Relaxed structures from a DFT study of Fe on W's site in WS2 (P63/mmc)

They can include metastable forms and reference structures, such as a clean host or a free molecule. Learned potentials proposed many of the starting structures, and made any amorphous part.

A periodic cell (FeS76W37, charge -2, atomic moments summing to 3.8 μB), relaxed in r2SCAN+rVV10:
114
Lattice="-11.0967 -8.2372 0 -12.6819 5.4914 0 -6.341 0 -12.4942" pbc="T T T"
S -15.882 -7.317 -10.888
S -23.769 -4.58 -10.928
S -20.598 -4.573 -10.926
S -17.44 -4.566 -10.906
S -14.278 -4.578 -10.925
S -25.361 -1.84 -10.938
S -22.191 -1.83 -10.93
S -19.022 -1.81 -10.936
S -15.853 -1.813 -10.936
S -12.686 -1.833 -10.928
S -9.521 -1.834 -10.94
S -23.783 0.911 -10.929
S -20.612 0.919 -10.931
S -17.433 0.924 -10.931
S -14.261 0.919 -10.932
S -11.092 0.907 -10.939
S -7.882 0.929 -10.878
S -19.021 3.652 -10.928
S -15.838 3.658 -10.941
Fe -17.45 -6.534 -9.368
W -14.241 -6.407 -9.371
W -25.358 -3.666 -9.37
W -22.186 -3.661 -9.37
W -12.688 -3.665 -9.37
W -19.032 -3.627 -9.37
W -15.845 -3.63 -9.371
W -7.939 -0.956 -9.371
W -23.781 -0.923 -9.37
W -20.606 -0.906 -9.37
W -17.437 -0.903 -9.37
W -14.271 -0.907 -9.37
W -11.098 -0.918 -9.37
W -22.201 1.834 -9.37
W -19.023 1.829 -9.37
W -15.842 1.837 -9.37
W -12.673 1.822 -9.37
W -9.536 1.835 -9.369
W -17.42 4.535 -9.37
S -15.885 -7.316 -7.856
S -7.883 0.93 -7.86
S -20.598 -4.572 -7.814
S -17.439 -4.568 -7.837
S -14.278 -4.578 -7.816
S -11.101 -4.58 -7.811
S -25.361 -1.84 -7.803
S -22.191 -1.83 -7.81
S -19.022 -1.811 -7.804
S -15.853 -1.814 -7.804
S -12.687 -1.833 -7.812
S -9.521 -1.834 -7.8
S -20.612 0.919 -7.809
S -17.433 0.923 -7.809
S -14.261 0.918 -7.808
S -11.093 0.906 -7.801
S -19.021 3.653 -7.812
S -15.838 3.658 -7.799
S -12.673 3.657 -7.811
S -17.436 -6.406 -4.687
S -14.267 -6.406 -4.686
S -11.096 -6.405 -4.684
S -22.193 -3.66 -4.684
S -19.022 -3.661 -4.688
S -15.852 -3.661 -4.688
S -12.681 -3.661 -4.684
S -9.512 -3.661 -4.684
S -20.609 -0.915 -4.684
S -17.438 -0.915 -4.686
S -14.266 -0.915 -4.685
S -11.096 -0.916 -4.684
S -7.926 -0.914 -4.687
S -4.755 -0.914 -4.687
S -19.023 1.83 -4.685
S -15.852 1.831 -4.684
S -12.681 1.832 -4.684
S -9.509 1.831 -4.687
S -14.266 4.577 -4.684
W -12.681 -7.32 -3.123
W -20.607 -4.575 -3.124
W -17.437 -4.575 -3.126
W -14.267 -4.575 -3.123
W -11.096 -4.575 -3.121
W -7.927 -4.576 -3.122
W -22.194 -1.829 -3.122
W -19.023 -1.831 -3.124
W -15.852 -1.831 -3.125
W -12.681 -1.831 -3.122
W -9.51 -1.831 -3.123
W -6.34 -1.83 -3.125
W -17.438 0.916 -3.123
W -14.266 0.915 -3.123
W -11.095 0.916 -3.124
W -7.924 0.917 -3.125
W -4.755 0.916 -3.124
W -15.852 3.662 -3.123
W -12.681 3.662 -3.122
S -14.266 -6.406 -1.561
S -11.097 -6.405 -1.559
S -22.192 -3.66 -1.56
S -19.022 -3.661 -1.562
S -15.853 -3.661 -1.562
S -12.681 -3.661 -1.559
S -9.512 -3.661 -1.558
S -6.341 -3.66 -1.561
S -20.609 -0.916 -1.56
S -17.438 -0.915 -1.562
S -14.268 -0.916 -1.562
S -11.096 -0.915 -1.561
S -7.925 -0.914 -1.563
S -4.756 -0.914 -1.562
S -15.852 1.831 -1.562
S -12.681 1.83 -1.561
S -9.51 1.831 -1.563
S -6.34 1.832 -1.563
S -14.267 4.578 -1.56

A periodic cell (FeS76W37, atomic moments summing to 2 μB), relaxed in r2SCAN+rVV10:
114
Lattice="-11.0967 -8.2372 0 -12.6819 5.4914 0 -6.341 0 -12.4942" pbc="T T T"
S -15.847 -7.333 -10.934
S -23.779 -4.561 -10.937
S -14.314 -4.563 -10.92
S -20.618 -4.541 -10.93
S -25.365 -1.82 -10.939
S -22.205 -1.804 -10.934
S -19.036 -1.808 -10.928
S -15.875 -1.805 -10.927
S -12.702 -1.815 -10.933
S -9.535 -1.808 -10.943
S -23.802 0.939 -10.934
S -20.624 0.942 -10.937
S -17.451 0.938 -10.936
S -14.272 0.931 -10.935
S -11.098 0.935 -10.938
S -7.881 0.962 -10.889
S -19.036 3.689 -10.939
S -15.84 3.662 -10.947
S -17.457 -4.625 -10.838
Fe -17.378 -6.575 -9.424
W -14.268 -6.413 -9.376
W -25.365 -3.651 -9.377
W -22.205 -3.635 -9.37
W -15.901 -3.622 -9.354
W -12.711 -3.646 -9.372
W -23.791 -0.891 -9.375
W -20.623 -0.882 -9.373
W -17.455 -0.884 -9.367
W -14.28 -0.895 -9.372
W -11.112 -0.896 -9.375
W -7.959 -0.89 -9.384
W -15.86 1.845 -9.376
W -12.685 1.846 -9.374
W -22.21 1.856 -9.377
W -19.037 1.859 -9.379
W -9.535 1.881 -9.371
W -17.412 4.582 -9.39
W -19.062 -3.624 -9.344
S -15.872 -7.309 -7.863
S -7.866 0.976 -7.886
S -14.306 -4.57 -7.817
S -11.117 -4.552 -7.815
S -20.632 -4.548 -7.795
S -17.466 -4.523 -7.793
S -25.367 -1.822 -7.814
S -22.208 -1.801 -7.811
S -19.044 -1.784 -7.799
S -15.869 -1.79 -7.803
S -12.698 -1.814 -7.813
S -9.527 -1.803 -7.813
S -20.623 0.949 -7.815
S -17.453 0.949 -7.812
S -14.272 0.935 -7.813
S -11.098 0.932 -7.81
S -19.033 3.699 -7.831
S -15.85 3.672 -7.812
S -12.689 3.676 -7.811
S -17.436 -6.406 -4.684
S -14.267 -6.406 -4.685
S -11.096 -6.406 -4.686
S -22.193 -3.66 -4.686
S -19.021 -3.661 -4.687
S -15.852 -3.66 -4.686
S -12.683 -3.661 -4.685
S -9.511 -3.66 -4.686
S -20.608 -0.914 -4.686
S -17.437 -0.915 -4.686
S -14.266 -0.915 -4.685
S -11.096 -0.915 -4.685
S -7.926 -0.914 -4.686
S -4.755 -0.914 -4.685
S -19.023 1.832 -4.685
S -15.852 1.831 -4.685
S -12.681 1.831 -4.685
S -9.509 1.83 -4.687
S -14.267 4.577 -4.685
W -12.681 -7.321 -3.125
W -20.606 -4.576 -3.126
W -17.436 -4.575 -3.125
W -14.266 -4.575 -3.124
W -11.096 -4.575 -3.125
W -7.927 -4.575 -3.124
W -22.193 -1.83 -3.125
W -19.022 -1.83 -3.125
W -15.852 -1.83 -3.124
W -12.681 -1.83 -3.124
W -9.511 -1.83 -3.124
W -6.341 -1.829 -3.125
W -17.438 0.916 -3.125
W -14.266 0.916 -3.125
W -11.095 0.916 -3.125
W -7.924 0.916 -3.124
W -4.754 0.916 -3.123
W -15.852 3.662 -3.124
W -12.681 3.662 -3.124
S -14.265 -6.406 -1.563
S -11.095 -6.406 -1.565
S -22.192 -3.661 -1.564
S -19.022 -3.66 -1.564
S -15.852 -3.66 -1.563
S -12.68 -3.661 -1.562
S -9.513 -3.661 -1.562
S -6.342 -3.661 -1.564
S -20.608 -0.915 -1.564
S -17.438 -0.915 -1.564
S -14.266 -0.915 -1.563
S -11.096 -0.915 -1.563
S -7.926 -0.915 -1.563
S -4.755 -0.915 -1.563
S -15.852 1.831 -1.564
S -12.681 1.831 -1.564
S -9.51 1.831 -1.564
S -6.34 1.832 -1.563
S -14.266 4.578 -1.563

A periodic cell (FeS76W37, charge +2), relaxed in r2SCAN+rVV10:
114
Lattice="-11.0967 -8.2372 0 -12.6819 5.4914 0 -6.341 0 -12.4942" pbc="T T T"
S -15.922 -7.285 -10.862
S -17.437 -4.656 -10.865
S -23.774 -4.58 -10.933
S -20.599 -4.584 -10.931
S -14.275 -4.585 -10.931
S -25.365 -1.839 -10.935
S -22.194 -1.834 -10.932
S -19.018 -1.831 -10.935
S -15.857 -1.831 -10.936
S -12.684 -1.836 -10.933
S -9.514 -1.83 -10.935
S -23.779 0.914 -10.933
S -20.607 0.912 -10.933
S -17.438 0.916 -10.933
S -14.266 0.912 -10.93
S -11.093 0.907 -10.936
S -7.852 0.954 -10.863
S -19.022 3.667 -10.93
S -15.847 3.662 -10.935
Fe -17.436 -6.405 -9.37
W -14.258 -6.418 -9.37
W -25.361 -3.665 -9.37
W -22.188 -3.666 -9.37
W -19.018 -3.652 -9.371
W -15.855 -3.652 -9.371
W -12.687 -3.667 -9.371
W -23.78 -0.915 -9.371
W -20.61 -0.92 -9.371
W -17.437 -0.916 -9.37
W -14.266 -0.923 -9.371
W -11.098 -0.919 -9.371
W -7.936 -0.921 -9.371
W -22.191 1.828 -9.371
W -19.022 1.832 -9.371
W -15.855 1.829 -9.37
W -12.677 1.829 -9.37
W -9.518 1.82 -9.371
W -17.425 4.57 -9.37
S -15.921 -7.285 -7.877
S -17.437 -4.657 -7.877
S -7.852 0.954 -7.879
S -20.599 -4.584 -7.81
S -14.275 -4.584 -7.81
S -11.096 -4.578 -7.809
S -25.364 -1.838 -7.805
S -22.194 -1.834 -7.809
S -19.018 -1.831 -7.806
S -15.857 -1.832 -7.805
S -12.683 -1.836 -7.808
S -9.514 -1.829 -7.806
S -20.607 0.913 -7.809
S -17.438 0.916 -7.807
S -14.265 0.912 -7.811
S -11.093 0.907 -7.805
S -19.023 3.667 -7.811
S -15.847 3.662 -7.805
S -12.677 3.657 -7.808
S -17.437 -6.406 -4.677
S -14.269 -6.407 -4.684
S -11.097 -6.406 -4.688
S -22.191 -3.662 -4.685
S -19.019 -3.661 -4.684
S -15.854 -3.661 -4.683
S -12.684 -3.66 -4.685
S -9.51 -3.659 -4.686
S -20.606 -0.914 -4.686
S -17.437 -0.915 -4.683
S -14.267 -0.915 -4.683
S -11.096 -0.914 -4.684
S -7.926 -0.912 -4.683
S -4.755 -0.912 -4.683
S -19.023 1.833 -4.683
S -15.852 1.832 -4.683
S -12.68 1.831 -4.683
S -9.509 1.829 -4.683
S -14.267 4.576 -4.684
W -12.681 -7.321 -3.127
W -20.606 -4.576 -3.124
W -17.436 -4.576 -3.119
W -14.266 -4.576 -3.124
W -11.096 -4.575 -3.128
W -7.927 -4.576 -3.124
W -22.192 -1.83 -3.128
W -19.022 -1.83 -3.124
W -15.852 -1.83 -3.123
W -12.681 -1.83 -3.125
W -9.511 -1.829 -3.124
W -6.341 -1.829 -3.123
W -17.437 0.916 -3.124
W -14.266 0.916 -3.124
W -11.095 0.916 -3.123
W -7.925 0.916 -3.119
W -4.755 0.916 -3.12
W -15.851 3.663 -3.123
W -12.681 3.662 -3.124
S -14.263 -6.407 -1.563
S -11.095 -6.406 -1.571
S -22.192 -3.658 -1.565
S -19.024 -3.659 -1.563
S -15.85 -3.66 -1.562
S -12.679 -3.661 -1.565
S -9.513 -3.661 -1.564
S -6.342 -3.661 -1.564
S -20.61 -0.916 -1.565
S -17.438 -0.914 -1.563
S -14.266 -0.915 -1.564
S -11.097 -0.915 -1.564
S -7.927 -0.916 -1.562
S -4.755 -0.915 -1.563
S -15.852 1.832 -1.564
S -12.681 1.833 -1.564
S -9.512 1.833 -1.562
S -6.34 1.831 -1.559
S -14.266 4.58 -1.564

A periodic cell (FeS76W37, charge -3, atomic moments summing to 4.6 μB), relaxed in r2SCAN+rVV10:
114
Lattice="-11.0967 -8.2372 0 -12.6819 5.4914 0 -6.341 0 -12.4942" pbc="T T T"
S -15.833 -7.332 -10.917
S -23.766 -4.582 -10.931
S -20.597 -4.58 -10.923
S -14.278 -4.583 -10.922
S -17.438 -4.548 -10.923
S -25.346 -1.842 -10.937
S -22.183 -1.831 -10.931
S -19.022 -1.807 -10.938
S -15.856 -1.81 -10.939
S -12.694 -1.837 -10.93
S -9.53 -1.84 -10.937
S -23.785 0.909 -10.931
S -20.611 0.925 -10.931
S -17.437 0.931 -10.931
S -14.267 0.917 -10.934
S -11.11 0.904 -10.938
S -7.946 0.903 -10.919
S -19.023 3.674 -10.921
S -15.835 3.656 -10.938
Fe -17.444 -6.412 -9.371
W -14.23 -6.416 -9.37
W -25.351 -3.668 -9.37
W -22.183 -3.664 -9.371
W -12.69 -3.668 -9.371
W -19.032 -3.623 -9.372
W -15.843 -3.623 -9.371
W -23.772 -0.926 -9.371
W -20.602 -0.903 -9.371
W -17.439 -0.898 -9.371
W -14.276 -0.908 -9.371
W -11.109 -0.922 -9.37
W -7.953 -0.942 -9.37
W -22.206 1.83 -9.37
W -19.025 1.841 -9.37
W -15.843 1.836 -9.37
W -12.683 1.821 -9.37
W -9.546 1.823 -9.37
W -17.411 4.551 -9.369
S -15.829 -7.334 -7.818
S -20.596 -4.579 -7.819
S -17.438 -4.553 -7.824
S -14.278 -4.582 -7.819
S -11.103 -4.583 -7.811
S -25.345 -1.841 -7.803
S -22.183 -1.831 -7.811
S -19.021 -1.808 -7.804
S -15.857 -1.811 -7.803
S -12.694 -1.837 -7.811
S -9.53 -1.84 -7.804
S -20.611 0.925 -7.81
S -17.437 0.93 -7.81
S -14.267 0.916 -7.807
S -11.11 0.904 -7.803
S -7.947 0.903 -7.82
S -19.023 3.673 -7.818
S -15.833 3.655 -7.802
S -12.669 3.655 -7.81
S -17.436 -6.406 -4.691
S -14.266 -6.407 -4.688
S -11.096 -6.406 -4.683
S -22.193 -3.659 -4.684
S -19.023 -3.661 -4.689
S -15.852 -3.662 -4.689
S -12.681 -3.661 -4.685
S -9.511 -3.662 -4.684
S -20.609 -0.915 -4.684
S -17.438 -0.915 -4.687
S -14.266 -0.916 -4.685
S -11.096 -0.916 -4.686
S -7.925 -0.914 -4.689
S -4.754 -0.913 -4.689
S -19.023 1.831 -4.686
S -15.852 1.832 -4.685
S -12.681 1.832 -4.685
S -9.51 1.832 -4.689
S -14.266 4.578 -4.685
W -12.682 -7.321 -3.121
W -20.608 -4.575 -3.123
W -17.437 -4.576 -3.127
W -14.267 -4.576 -3.124
W -11.096 -4.576 -3.12
W -7.926 -4.576 -3.122
W -22.193 -1.83 -3.12
W -19.023 -1.831 -3.124
W -15.853 -1.831 -3.125
W -12.68 -1.831 -3.122
W -9.51 -1.831 -3.124
W -6.34 -1.829 -3.125
W -17.437 0.916 -3.124
W -14.266 0.916 -3.123
W -11.095 0.916 -3.125
W -7.925 0.916 -3.127
W -4.754 0.916 -3.126
W -15.852 3.663 -3.123
W -12.681 3.663 -3.122
S -14.267 -6.406 -1.56
S -11.097 -6.406 -1.556
S -22.193 -3.66 -1.558
S -19.022 -3.661 -1.562
S -15.853 -3.662 -1.562
S -12.682 -3.662 -1.558
S -9.511 -3.661 -1.558
S -6.34 -3.66 -1.561
S -20.608 -0.916 -1.558
S -17.437 -0.916 -1.562
S -14.268 -0.916 -1.562
S -11.095 -0.915 -1.561
S -7.925 -0.914 -1.563
S -4.755 -0.913 -1.562
S -15.852 1.831 -1.562
S -12.681 1.831 -1.561
S -9.51 1.831 -1.563
S -6.34 1.831 -1.564
S -14.267 4.578 -1.558

A periodic cell (FeS76W37, charge -1, atomic moments summing to 2.9 μB), relaxed in r2SCAN+rVV10:
114
Lattice="-11.0967 -8.2372 0 -12.6819 5.4914 0 -6.341 0 -12.4942" pbc="T T T"
S -15.857 -7.309 -10.891
S -23.769 -4.577 -10.932
S -20.603 -4.567 -10.93
S -17.438 -4.613 -10.89
S -14.269 -4.569 -10.93
S -25.347 -1.835 -10.941
S -22.186 -1.825 -10.931
S -19.018 -1.826 -10.93
S -15.858 -1.829 -10.931
S -12.689 -1.83 -10.932
S -9.527 -1.831 -10.937
S -23.777 0.916 -10.931
S -20.603 0.925 -10.932
S -17.438 0.925 -10.932
S -14.268 0.916 -10.933
S -11.107 0.911 -10.941
S -7.912 0.932 -10.886
S -19.02 3.685 -10.924
S -15.833 3.66 -10.938
Fe -17.442 -6.622 -9.379
W -14.226 -6.396 -9.372
W -25.351 -3.661 -9.372
W -22.189 -3.656 -9.37
W -19.034 -3.652 -9.366
W -15.842 -3.654 -9.367
W -12.683 -3.66 -9.37
W -23.773 -0.917 -9.371
W -20.601 -0.905 -9.371
W -17.438 -0.907 -9.37
W -14.274 -0.912 -9.371
W -11.106 -0.915 -9.371
W -7.961 -0.912 -9.373
W -22.192 1.833 -9.371
W -19.021 1.844 -9.372
W -15.85 1.834 -9.371
W -12.682 1.827 -9.371
W -9.548 1.844 -9.371
W -17.396 4.58 -9.374
S -15.862 -7.306 -7.858
S -7.907 0.935 -7.863
S -20.606 -4.569 -7.808
S -17.438 -4.598 -7.835
S -14.267 -4.571 -7.81
S -11.094 -4.575 -7.811
S -25.348 -1.835 -7.802
S -22.186 -1.824 -7.81
S -19.019 -1.823 -7.808
S -15.857 -1.826 -7.808
S -12.689 -1.83 -7.81
S -9.525 -1.83 -7.806
S -20.603 0.926 -7.81
S -17.438 0.927 -7.81
S -14.268 0.916 -7.809
S -11.106 0.911 -7.801
S -19.02 3.687 -7.822
S -15.834 3.661 -7.806
S -12.674 3.66 -7.81
S -17.437 -6.406 -4.685
S -14.267 -6.406 -4.684
S -11.096 -6.406 -4.684
S -22.193 -3.66 -4.684
S -19.021 -3.661 -4.687
S -15.852 -3.662 -4.686
S -12.681 -3.661 -4.683
S -9.511 -3.661 -4.683
S -20.608 -0.915 -4.684
S -17.437 -0.915 -4.685
S -14.266 -0.915 -4.684
S -11.096 -0.915 -4.683
S -7.926 -0.914 -4.685
S -4.755 -0.914 -4.685
S -19.023 1.831 -4.684
S -15.852 1.831 -4.684
S -12.681 1.831 -4.683
S -9.51 1.83 -4.685
S -14.266 4.577 -4.683
W -12.681 -7.321 -3.123
W -20.607 -4.575 -3.124
W -17.437 -4.576 -3.124
W -14.266 -4.575 -3.123
W -11.096 -4.576 -3.121
W -7.926 -4.576 -3.122
W -22.193 -1.83 -3.122
W -19.022 -1.831 -3.124
W -15.852 -1.831 -3.124
W -12.681 -1.831 -3.122
W -9.511 -1.831 -3.122
W -6.34 -1.83 -3.123
W -17.437 0.916 -3.123
W -14.266 0.916 -3.122
W -11.096 0.916 -3.123
W -7.925 0.916 -3.123
W -4.755 0.916 -3.123
W -15.852 3.662 -3.123
W -12.681 3.662 -3.122
S -14.266 -6.406 -1.561
S -11.096 -6.406 -1.561
S -22.192 -3.66 -1.561
S -19.022 -3.661 -1.562
S -15.852 -3.661 -1.562
S -12.681 -3.662 -1.559
S -9.512 -3.662 -1.559
S -6.341 -3.66 -1.562
S -20.608 -0.916 -1.561
S -17.437 -0.915 -1.563
S -14.267 -0.916 -1.562
S -11.096 -0.915 -1.56
S -7.925 -0.915 -1.562
S -4.755 -0.915 -1.562
S -15.852 1.831 -1.562
S -12.681 1.831 -1.561
S -9.51 1.832 -1.562
S -6.34 1.832 -1.562
S -14.267 4.578 -1.56

A periodic cell (FeS76W37, charge +1, atomic moments summing to 1.1 μB), relaxed in r2SCAN+rVV10:
114
Lattice="-11.0967 -8.2372 0 -12.6819 5.4914 0 -6.341 0 -12.4942" pbc="T T T"
S -23.775 -4.576 -10.931
S -20.593 -4.584 -10.929
S -17.437 -4.587 -10.886
S -14.283 -4.585 -10.93
S -25.379 -1.836 -10.935
S -22.202 -1.835 -10.932
S -19.023 -1.815 -10.936
S -15.851 -1.815 -10.937
S -12.681 -1.833 -10.931
S -9.512 -1.828 -10.94
S -23.785 0.914 -10.932
S -20.617 0.909 -10.932
S -17.431 0.916 -10.934
S -14.26 0.921 -10.931
S -11.081 0.911 -10.935
S -19.023 3.635 -10.941
S -15.852 3.666 -10.941
S -15.959 -7.28 -10.844
S -7.817 0.959 -10.842
W -14.276 -6.421 -9.371
Fe -17.437 -6.286 -9.371
W -25.368 -3.662 -9.371
W -22.186 -3.665 -9.371
W -12.692 -3.666 -9.371
W -19.014 -3.633 -9.371
W -15.86 -3.632 -9.371
W -7.911 -0.961 -9.371
W -23.789 -0.916 -9.371
W -20.618 -0.918 -9.371
W -17.436 -0.907 -9.371
W -14.263 -0.911 -9.371
W -11.092 -0.916 -9.371
W -22.198 1.833 -9.371
W -19.024 1.818 -9.371
W -15.85 1.839 -9.371
W -12.671 1.832 -9.371
W -9.502 1.817 -9.371
W -17.452 4.53 -9.371
S -15.959 -7.28 -7.898
S -17.437 -4.587 -7.856
S -7.817 0.959 -7.9
S -20.592 -4.584 -7.813
S -14.283 -4.585 -7.813
S -11.103 -4.577 -7.811
S -25.379 -1.836 -7.807
S -22.202 -1.835 -7.81
S -19.024 -1.815 -7.806
S -15.851 -1.815 -7.805
S -12.681 -1.833 -7.811
S -9.512 -1.828 -7.802
S -20.617 0.909 -7.81
S -17.432 0.916 -7.808
S -14.26 0.92 -7.811
S -11.081 0.911 -7.807
S -19.023 3.635 -7.801
S -15.852 3.666 -7.801
S -12.678 3.661 -7.811
S -17.437 -6.406 -4.679
S -14.269 -6.407 -4.685
S -11.097 -6.406 -4.688
S -22.192 -3.662 -4.685
S -19.02 -3.661 -4.684
S -15.854 -3.661 -4.683
S -12.683 -3.66 -4.685
S -9.51 -3.66 -4.685
S -20.607 -0.915 -4.685
S -17.437 -0.915 -4.683
S -14.268 -0.914 -4.684
S -11.096 -0.914 -4.685
S -7.925 -0.912 -4.684
S -4.755 -0.913 -4.684
S -19.023 1.831 -4.683
S -15.852 1.831 -4.684
S -12.681 1.831 -4.684
S -9.508 1.83 -4.685
S -14.267 4.576 -4.685
W -12.681 -7.321 -3.126
W -20.607 -4.576 -3.124
W -17.437 -4.576 -3.12
W -14.266 -4.576 -3.124
W -11.096 -4.576 -3.127
W -7.926 -4.576 -3.123
W -22.193 -1.83 -3.127
W -19.022 -1.83 -3.123
W -15.852 -1.83 -3.123
W -12.681 -1.83 -3.125
W -9.511 -1.829 -3.125
W -6.341 -1.829 -3.123
W -17.437 0.916 -3.123
W -14.266 0.916 -3.124
W -11.095 0.916 -3.124
W -7.925 0.916 -3.121
W -4.755 0.916 -3.121
W -15.852 3.662 -3.123
W -12.681 3.662 -3.124
S -14.264 -6.407 -1.562
S -11.096 -6.406 -1.569
S -22.193 -3.658 -1.564
S -19.023 -3.66 -1.562
S -15.85 -3.66 -1.562
S -12.68 -3.66 -1.564
S -9.513 -3.661 -1.564
S -6.341 -3.661 -1.563
S -20.61 -0.916 -1.563
S -17.438 -0.914 -1.562
S -14.266 -0.915 -1.563
S -11.096 -0.915 -1.564
S -7.926 -0.916 -1.562
S -4.755 -0.916 -1.562
S -15.851 1.831 -1.563
S -12.681 1.831 -1.564
S -9.512 1.832 -1.562
S -6.34 1.831 -1.559
S -14.266 4.579 -1.563

A periodic cell (FeS36W17, atomic moments summing to 2 μB), relaxed in r2SCAN+rVV10:
54
Lattice="9.5115 0 0 4.7557 8.2372 0 0 0 12.4942" pbc="T T T"
S 4.77 0.932 1.54
S 3.195 3.698 1.548
S 6.348 3.699 1.548
S 7.964 6.427 1.534
S 11.1 6.423 1.538
S 1.556 0.969 1.631
S 7.98 0.974 1.626
S 4.777 6.466 1.562
S 9.518 3.559 1.659
Fe 9.521 1.769 3.114
W 3.219 1.878 3.115
W 6.311 1.879 3.115
W 4.768 4.619 3.114
W 7.906 4.615 3.115
W 11.139 4.605 3.113
W 6.402 7.332 3.113
W 9.527 7.335 3.113
W 12.663 7.33 3.114
S 1.559 0.967 4.599
S 7.977 0.97 4.605
S 9.518 3.564 4.571
S 4.769 0.929 4.688
S 3.195 3.699 4.679
S 6.347 3.699 4.681
S 7.964 6.429 4.693
S 11.099 6.422 4.689
S 4.778 6.465 4.665
S 3.171 1.829 7.801
S 6.343 1.829 7.801
S 9.512 1.828 7.801
S 4.757 4.575 7.802
S 7.928 4.573 7.8
S 11.097 4.573 7.8
S 6.343 7.321 7.801
S 9.513 7.321 7.803
S 12.682 7.321 7.8
W 1.59 0.918 9.361
W 4.761 0.919 9.361
W 7.932 0.918 9.361
W 3.175 3.663 9.361
W 6.347 3.663 9.361
W 9.517 3.661 9.361
W 4.761 6.41 9.361
W 7.932 6.408 9.361
W 11.103 6.408 9.361
S 3.171 1.828 10.922
S 6.343 1.828 10.922
S 9.512 1.828 10.92
S 4.757 4.575 10.92
S 7.929 4.573 10.921
S 11.096 4.572 10.922
S 6.343 7.321 10.921
S 9.514 7.32 10.92
S 12.683 7.321 10.922

A periodic cell (FeS36W17, charge +2), relaxed in HSE06:
54
Lattice="9.5115 0 0 4.7557 8.2372 0 0 0 12.4942" pbc="T T T"
S 1.508 0.944 1.649
S 4.755 0.914 1.578
S 3.16 3.65 1.579
S 9.502 3.598 1.635
S 6.351 3.653 1.579
S 4.759 6.412 1.578
S 7.937 6.413 1.558
S 11.092 6.409 1.569
S 8.022 0.966 1.658
W 3.163 1.816 3.128
W 6.332 1.82 3.128
Fe 9.525 1.857 3.125
W 4.75 4.568 3.124
W 7.922 4.598 3.124
W 11.084 4.578 3.12
W 6.359 7.298 3.124
W 9.511 7.322 3.124
W 12.668 7.307 3.12
S 1.509 0.942 4.607
S 8.023 0.963 4.591
S 9.503 3.596 4.607
S 4.755 0.913 4.676
S 3.157 3.656 4.669
S 6.353 3.656 4.671
S 4.756 6.411 4.669
S 7.937 6.412 4.691
S 11.094 6.409 4.675
S 3.171 1.827 7.826
S 6.34 1.827 7.826
S 9.511 1.83 7.826
S 4.755 4.576 7.827
S 7.928 4.575 7.824
S 11.094 4.574 7.823
S 6.341 7.322 7.825
S 9.509 7.322 7.826
S 12.682 7.322 7.824
W 1.589 0.92 9.371
W 4.76 0.919 9.373
W 7.931 0.921 9.37
W 3.174 3.665 9.37
W 6.347 3.665 9.369
W 9.516 3.666 9.369
W 4.76 6.414 9.371
W 7.931 6.412 9.371
W 11.101 6.412 9.368
S 3.167 1.83 10.918
S 6.341 1.831 10.917
S 9.51 1.831 10.914
S 4.755 4.576 10.913
S 7.926 4.577 10.916
S 11.094 4.578 10.915
S 6.34 7.325 10.917
S 9.511 7.32 10.915
S 12.678 7.324 10.915

A periodic cell (FeS36W17, charge +1, net moment 1 μB), relaxed in HSE06:
54
Lattice="9.5115 0 0 4.7557 8.2372 0 0 0 12.4942" pbc="T T T"
S 7.929 6.431 1.548
S 4.758 0.908 1.569
S 3.151 3.642 1.579
S 6.363 3.647 1.581
S 9.501 3.668 1.62
S 4.755 6.37 1.56
S 11.097 6.424 1.563
S 1.5 0.938 1.658
S 8.023 0.951 1.66
W 3.171 1.801 3.123
W 6.335 1.809 3.124
Fe 9.514 1.929 3.123
W 4.751 4.547 3.123
W 7.919 4.636 3.124
W 11.086 4.605 3.122
W 6.32 7.256 3.123
W 9.506 7.327 3.123
W 12.702 7.27 3.123
S 1.501 0.937 4.59
S 8.023 0.95 4.587
S 9.501 3.668 4.624
S 4.758 0.907 4.678
S 3.15 3.642 4.667
S 6.364 3.647 4.666
S 4.754 6.369 4.686
S 7.93 6.43 4.698
S 11.098 6.423 4.682
S 3.169 1.828 7.822
S 6.342 1.828 7.822
S 9.512 1.83 7.824
S 4.756 4.573 7.824
S 7.926 4.575 7.823
S 11.097 4.575 7.822
S 6.341 7.322 7.823
S 9.512 7.322 7.824
S 12.683 7.322 7.823
W 1.589 0.919 9.371
W 4.76 0.919 9.37
W 7.932 0.919 9.37
W 3.175 3.663 9.37
W 6.347 3.663 9.371
W 9.516 3.665 9.37
W 4.761 6.41 9.371
W 7.931 6.411 9.37
W 11.102 6.41 9.37
S 3.17 1.829 10.919
S 6.342 1.828 10.919
S 9.511 1.83 10.917
S 4.755 4.573 10.917
S 7.927 4.575 10.917
S 11.096 4.575 10.918
S 6.341 7.322 10.918
S 9.512 7.322 10.917
S 12.682 7.321 10.918

A periodic cell (FeS36W17, net moment 2 μB), relaxed in HSE06:
54
Lattice="9.5115 0 0 4.7557 8.2372 0 0 0 12.4942" pbc="T T T"
S 1.623 0.877 1.543
S 4.775 0.929 1.533
S 6.315 3.691 1.537
S 4.747 6.424 1.547
S 7.944 6.407 1.522
S 11.08 6.432 1.532
S 7.978 0.961 1.593
S 3.12 3.665 1.558
S 9.488 3.675 1.586
Fe 9.561 1.696 3.072
W 3.175 1.806 3.086
W 6.321 1.88 3.091
W 4.724 4.583 3.09
W 7.872 4.602 3.1
W 11.039 4.622 3.1
W 6.386 7.296 3.081
W 9.51 7.333 3.088
W 12.649 7.33 3.083
S 1.606 0.892 4.611
S 4.77 0.927 4.642
S 7.993 0.966 4.566
S 3.125 3.66 4.626
S 9.487 3.717 4.635
S 4.748 6.432 4.621
S 11.087 6.446 4.646
S 6.309 3.688 4.651
S 7.936 6.424 4.658
S 3.174 1.824 7.788
S 6.346 1.825 7.788
S 9.517 1.825 7.788
S 4.758 4.571 7.789
S 7.93 4.57 7.788
S 11.1 4.571 7.787
S 6.345 7.316 7.789
S 9.516 7.317 7.789
S 12.686 7.317 7.788
W 1.594 0.914 9.337
W 4.765 0.914 9.337
W 7.936 0.915 9.337
W 3.178 3.66 9.336
W 6.35 3.66 9.336
W 9.52 3.66 9.336
W 4.764 6.405 9.337
W 7.935 6.404 9.336
W 11.106 6.405 9.337
S 3.175 1.825 10.885
S 6.346 1.825 10.884
S 9.517 1.826 10.885
S 4.758 4.57 10.884
S 7.931 4.569 10.884
S 11.1 4.57 10.885
S 6.345 7.315 10.884
S 9.516 7.316 10.884
S 12.686 7.317 10.885
